Relaxed structures: Li3In

Films of Li3In with (110) faces were cut to different thicknesses. Each has the bulk's composition, and bare surfaces. The in-plane lattice was held at the bulk's, and all atoms relaxed.

Li3In (Fm-3m), relaxed in PBE (VASP):
{"group": "Fm-3m", "cell": {"a": 6.643}, "sites": [["In", "4a", 0, 0, 0], ["Li", "4b", 0, 0, 0.5], ["Li", "8c", 0.25, 0.25, 0.25]]}

The (110) surface of Li3In (Fm-3m), 4.7 Å film, relaxed in PBE (VASP):
8
Lattice="6.6426 0 0 0 4.697 0 0 0 15.3492" pbc="T T F"
Li 1.822 0 6.1
Li 4.82 0 6.1
Li 0 2.349 6.693
In 3.321 2.349 7.023
In 0 0 8.327
Li 3.321 0 8.656
Li 1.499 2.349 9.249
Li 5.144 2.349 9.249

The (110) surface of Li3In (Fm-3m), 7.0 Å film, relaxed in PBE (VASP):
12
Lattice="6.6426 0 0 0 4.697 0 0 0 17.6984" pbc="T T F"
Li 1.735 0 6.461
Li 4.908 0 6.461
Li 0 2.349 6.725
In 3.321 2.349 6.751
In 0 0 8.849
Li 3.321 0 8.849
Li 1.563 2.349 8.849
Li 5.079 2.349 8.849
In 3.321 2.349 10.948
Li 0 2.349 10.973
Li 1.735 0 11.237
Li 4.908 0 11.237

The (110) surface of Li3In (Fm-3m), 9.4 Å film, relaxed in PBE (VASP):
16
Lattice="6.6426 0 0 0 4.697 0 0 0 20.0475" pbc="T T F"
Li 1.766 0 6.321
Li 4.877 0 6.321
In 3.321 2.349 6.709
Li 0 2.349 6.79
In 0 0 8.63
Li 3.321 0 8.73
Li 1.659 2.349 9.03
Li 4.984 2.349 9.03
Li 1.663 0 11.017
Li 4.98 0 11.017
Li 0 2.349 11.318
In 3.321 2.349 11.418
In 0 0 13.339
Li 3.321 0 13.258
Li 1.555 2.349 13.727
Li 5.087 2.349 13.727
